Crystal record: CoNi2 (P-3m1)

The starting structure is that of Ni (Fm-3m), with 1/3 of the Ni replaced by Co in one ordered arrangement.

We optimised the atoms and lattice with plane-wave PBEsol in VASP, keeping the symmetry. We then ran r2SCAN (VASP) on the result. For comparison we relaxed it with the machine-learned potential PET-OMat-S.

Computing times, on virtual CPUs of a shared AMD EPYC server
Method | k-points | One run
PBEsol (VASP) | 17×17×6 | 2.2 min on 1 CPU
r2SCAN (VASP) | 17×17×6 | 6.4 min on 2 CPUs
PET-OMat-S | n/a | under 1 s on 1 CPU
One run is the wall time to compute the 3-atom cell from scratch, at fixed geometry with those k-points, plus any analysis of its bands, orbitals and charges, which differs between methods.

The Fermi velocity is from interpolated bands, which at times puts it 10 to 20% too low. The density of states is a broadened average over interpolated bands, and can be 20% or more from the value at the Fermi level itself. Bulk CoNi2 was computed with parallel spins. At its relaxed geometry under PBEsol, the lower of two antiparallel starts ends about 25 meV per magnetic atom higher, and no other order was tried.

Property | Method and value
Formation energy (eV/atom) | PBEsol gives −0.001, PET-OMat-S gives −0.003
Spin moment per atom (μB) | PBEsol gives 0.98, r2SCAN gives 1.06
Volume per atom (Å³) | PBEsol gives 10.37, PET-OMat-S gives 10.78
Bulk modulus (GPa) | PET-OMat-S gives 194
Density of states at E_F (states/eV per atom) | PBEsol gives 1.18, r2SCAN gives 1.00
Highest phonon at Γ (cm⁻¹) | PBEsol gives 282, PET-OMat-S gives 270
Mean Fermi velocity (10⁵ m/s) | PBEsol gives 3.1, r2SCAN gives 3.6

It has no band gap in PBEsol, and the states at the Fermi level are mainly Ni d and Co d.

A sample of this composition has been made, with a cell that fits Fm-3m (Nesterov et al., 2022).

At 0 K, PBEsol finds no imaginary vibration at the zone centre.

Trigonal, P-3m1 (No. 164), with a = 2.446 Å, c = 6.006 Å
Co 1a (0, 0, 0)
Ni 2d (1/3, 2/3, 0.331)